Relaxed structures: Sc2GeSe4

In Sc2GeSe4, one Ge atom in 4 was replaced by In or Bi. All runs used one cell of 28 atoms, in which the atoms and the lattice relaxed.

Sc2GeSe4 (I41/amd), relaxed in r2SCAN (our DFT code):
{"group": "I4_1/amd", "origin": 2, "cell": {"a": 7.993, "c": 11.308}, "sites": [["Ge", "4a", 0, 0.25, 0.875], ["Sc", "8d", 0, 0, 0.5], ["Se", "16h", 0, 0.0201, 0.2602]]}

Sc2GeSe4 (I41/amd), relaxed in PBEsol (our DFT code):
{"group": "I4_1/amd", "origin": 2, "cell": {"a": 7.902, "c": 11.193}, "sites": [["Ge", "4a", 0, 0.25, 0.875], ["Sc", "8d", 0, 0, 0.5], ["Se", "16h", 0, 0.0191, 0.2601]]}

Sc2GeSe4 (I41/amd), relaxed in LDA (CP2K):
{"group": "I4_1/amd", "origin": 2, "cell": {"a": 7.823, "c": 11.086}, "sites": [["Ge", "4a", 0, 0.25, 0.875], ["Sc", "8d", 0, 0, 0.5], ["Se", "16h", 0, 0.0184, 0.2599]]}

In substituting for Ge in Sc2GeSe4 (I41/amd), 1 in 4, relaxed in r2SCAN (our DFT code):
{"group": "P-4m2", "cell": {"a": 8.004, "c": 11.316}, "sites": [["Ge", "1c", 0.5, 0.5, 0.5], ["Ge", "2g", 0, 0.5, 0.7497], ["In", "1a", 0, 0, 0], ["Sc", "4j", 0, 0.2507, 0.3768], ["Sc", "4k", 0.2524, 0.5, 0.1254], ["Se", "4j", 0, 0.2287, 0.6156], ["Se", "4j", 0, 0.2726, 0.1361], ["Se", "4k", 0.2301, 0.5, 0.3648], ["Se", "4k", 0.269, 0.5, 0.8856]]}

In substituting for Ge in Sc2GeSe4 (I41/amd), 1 in 4, relaxed in PBEsol (our DFT code):
{"group": "P-4m2", "cell": {"a": 7.912, "c": 11.222}, "sites": [["Ge", "1c", 0.5, 0.5, 0.5], ["Ge", "2g", 0, 0.5, 0.7502], ["In", "1a", 0, 0, 0], ["Sc", "4j", 0, 0.2496, 0.3774], ["Sc", "4k", 0.2535, 0.5, 0.1255], ["Se", "4j", 0, 0.2301, 0.6158], ["Se", "4j", 0, 0.2722, 0.1371], ["Se", "4k", 0.2311, 0.5, 0.3647], ["Se", "4k", 0.2674, 0.5, 0.8861]]}

In substituting for Ge in Sc2GeSe4 (I41/amd), 1 in 4, relaxed in LDA (CP2K):
{"group": "P-4m2", "cell": {"a": 7.836, "c": 11.117}, "sites": [["Ge", "1c", 0.5, 0.5, 0.5], ["Ge", "2g", 0, 0.5, 0.7503], ["In", "1a", 0, 0, 0], ["Sc", "4j", 0, 0.2497, 0.3778], ["Sc", "4k", 0.2536, 0.5, 0.1256], ["Se", "4j", 0, 0.2307, 0.6163], ["Se", "4j", 0, 0.2723, 0.1374], ["Se", "4k", 0.2318, 0.5, 0.3652], ["Se", "4k", 0.2666, 0.5, 0.886]]}

Bi substituting for Ge in Sc2GeSe4 (I41/amd), 1 in 4, relaxed in r2SCAN (our DFT code):
{"group": "P-4m2", "cell": {"a": 8.05, "c": 11.361}, "sites": [["Bi", "1a", 0, 0, 0], ["Ge", "1c", 0.5, 0.5, 0.5], ["Ge", "2g", 0, 0.5, 0.7512], ["Sc", "4j", 0, 0.2504, 0.3818], ["Sc", "4k", 0.2575, 0.5, 0.1287], ["Se", "4j", 0, 0.2269, 0.6181], ["Se", "4j", 0, 0.2827, 0.1423], ["Se", "4k", 0.2299, 0.5, 0.3674], ["Se", "4k", 0.2677, 0.5, 0.8876]]}

Bi substituting for Ge in Sc2GeSe4 (I41/amd), 1 in 4, relaxed in PBEsol (our DFT code):
{"group": "P-4m2", "cell": {"a": 7.96, "c": 11.244}, "sites": [["Bi", "1a", 0, 0, 0], ["Ge", "1c", 0.5, 0.5, 0.5], ["Ge", "2g", 0, 0.5, 0.7511], ["Sc", "4j", 0, 0.2502, 0.3825], ["Sc", "4k", 0.2588, 0.5, 0.1287], ["Se", "4j", 0, 0.2278, 0.6191], ["Se", "4j", 0, 0.2831, 0.143], ["Se", "4k", 0.2307, 0.5, 0.3677], ["Se", "4k", 0.2661, 0.5, 0.8878]]}

Bi substituting for Ge in Sc2GeSe4 (I41/amd), 1 in 4, relaxed in LDA (CP2K):
{"group": "P-4m2", "cell": {"a": 7.888, "c": 11.142}, "sites": [["Bi", "1a", 0, 0, 0], ["Ge", "1c", 0.5, 0.5, 0.5], ["Ge", "2g", 0, 0.5, 0.7512], ["Sc", "4j", 0, 0.2503, 0.3827], ["Sc", "4k", 0.2592, 0.5, 0.1288], ["Se", "4j", 0, 0.2282, 0.6194], ["Se", "4j", 0, 0.2842, 0.1436], ["Se", "4k", 0.2315, 0.5, 0.3682], ["Se", "4k", 0.2654, 0.5, 0.8876]]}
